Computed properties of Hf3Ta2S2Se8 (Cm)

The starting structure is that of HfSe2 (P-3m1), with 1/5 of the Se replaced by S and 2/5 of the Hf replaced by Ta in one ordered arrangement.

PBE+D3(BJ): plane-wave DFT (VASP), gave the structure

Computing times, on virtual CPUs of a shared server
Method | k-points | One run
PBE+D3(BJ) (VASP) | 8×4×8 | 2.8 min on 12 CPUs
One run is the wall time to compute the 15-atom cell from scratch, at fixed geometry with those k-points, plus any analysis of its bands, orbitals and charges, which differs between methods.

The density of states is a broadened average over interpolated bands, and can be 20% or more from the value at the Fermi level itself. The formation energy's elemental references include the S8 molecule. The k-mesh alone can make changes of about 3% in the density of states, so its trend here is hardly resolved.

The crystal is monoclinic, Cm (No. 8), with a = 22.053 Å, b = 3.569 Å, c = 8.719 Å, β = 102.6°. Its sites are S 2a (0.0174, 0, 0.715), 2a (0.1765, 0, 0.888); Se 2a (0.3898, 0, 0.487), 2a (0.4182, 0, 0.894), 2a (0.9904, 0, 0.281), 2a (0.5900, 0, 0.101), 2a (0.6081, 0, 0.516), 2a (0.2114, 0, 0.316), 2a (0.7858, 0, 0.698), 2a (0.8126, 0, 0.103); Hf 2a (0.1959, 0, 0.616), 2a (0.8004, 0, 0.401), 2a (0.4026, 0, 0.186); Ta 2a (0.0059, 0, 0.988), 2a (0.5950, 0, 0.810).

Method | Formation energy (eV/atom) | Volume per atom (Å³) | Density of states within 0.4 eV of E_F (states/eV per atom)
PBE+D3(BJ) | −1.166 | 22.32 | 0.32

It has no band gap in PBE+D3(BJ).